Computed properties of Hf4IrAs (P4/mcc)

The starting structure is a calculated one, made by putting other elements into a structure from the Materials Project or the Crystallography Open Database and relaxing it with the learned potential PET-OMat.

We optimised the atoms and lattice with plane-wave r2SCAN in our DFT code, keeping the symmetry. We then ran the hybrid HSE06 (our DFT code) on the result. For comparison we relaxed it with PBEsol (our DFT code) and the machine-learned potential PET-OMat-S.

Computing times, on virtual CPUs of a shared AMD EPYC server
Method | k-points | One run
r2SCAN (our DFT code) | 5×5×6 | 78 s on 1 CPU
r2SCAN (VASP) | 5×5×6 | not given
PBEsol (our DFT code) | 5×5×6 | 50 s on 1 CPU
MS-PBEl (VASP) | 5×5×6 | not given
r2SCAN+rVV10 (our DFT code) | 5×5×6 | 31 s on 2 CPUs
HSE06 (our DFT code) | 5×5×6 | 54 s on 12 CPUs
PET-OMat-S | n/a | under 1 s on 1 CPU
One run is the wall time to compute the 12-atom cell from scratch, at fixed geometry with those k-points, plus any analysis of its bands, orbitals and charges, which differs between methods.

HSE06 tends to make a metal's bands too wide and its moments too large, so a GGA is often nearer to measurement. The density of states is a broadened average over interpolated bands, and can be 20% or more from the value at the Fermi level itself.

The crystal is tetragonal (P4/mcc). Its primitive cell in POSCAR format:
Hf4IrAs
1.0
6.4756 0 0
0 6.4756 0
0 0 5.5717
As Hf Ir
2 8 2
Direct
0.5 0.5 0.25
0.5 0.5 0.75
0.1564 0.3337 0
0.8436 0.6663 0
0.6663 0.1564 0
0.3337 0.8436 0
0.1564 0.6663 0.5
0.8436 0.3337 0.5
0.6663 0.8436 0.5
0.3337 0.1564 0.5
0 0 0.25
0 0 0.75

At 0 K, PBEsol finds no imaginary vibration at the zone centre.

Property | r2SCAN | HSE06 | PBEsol | PET-OMat-S
Formation energy (eV/atom) | −0.789 | n/a | −0.739 | −0.723
Volume per atom (Å³) | 19.47 | n/a | 19.02 | 19.72
Bulk modulus (GPa) | n/a | n/a | 150 | 132
Density of states within 0.4 eV of E_F (states/eV per atom) | 0.77 | 0.63 | 0.82 | n/a
Highest phonon at Γ (cm⁻¹) | n/a | n/a | 241 | 226

It has no band gap in r2SCAN, and the states at the Fermi level are mainly Hf d. It has none in HSE06 either.